Relaxed structures: AlBCO

In a sheet of AlBCO, every Al atom was replaced by Sc, Ga or In. Each began in the structure of AlBCO, and the atoms and the in-plane lattice relaxed within its symmetry.

A sheet of AlBCO, relaxed in PBEsol (VASP):
4
Lattice="2.8232 0 0 -1.4116 2.445 0 0 0 15.7746" pbc="T T F"
B 0 0 6.497
C 1.412 0.815 6.593
Al 1.412 0.815 8.572
O 0 0 9.291

A sheet of ScBCO, unstable to distortion according to a learned potential, relaxed in PBEsol (VASP):
4
Lattice="2.9871 0 0 -1.4935 2.5869 0 0 0 15.9869" pbc="T T F"
B 0 0 6.506
C 1.494 0.862 6.533
Sc 1.494 0.862 8.726
O 0 0 9.566

A sheet of GaBCO, relaxed in PBEsol (VASP):
4
Lattice="2.8578 0 0 -1.4289 2.475 0 0 0 15.8779" pbc="T T F"
B 0 0 6.491
C 1.429 0.825 6.587
Ga 1.429 0.825 8.606
O 0 0 9.452

A sheet of InBCO, relaxed in PBEsol (VASP):
4
Lattice="2.9834 0 0 -1.4917 2.5837 0 0 0 16.0348" pbc="T T F"
B 0 0 6.414
C 1.492 0.861 6.476
In 1.492 0.861 8.718
O 0 0 9.808

A sheet of GaBCO, held on the lattice of AlBCO, relaxed in PBEsol (VASP):
4
Lattice="2.8232 0 0 -1.4116 2.445 0 0 0 15.7746" pbc="T T F"
B 0 0 6.44
C 1.412 0.815 6.537
Ga 1.412 0.815 8.554
O 0 0 9.421
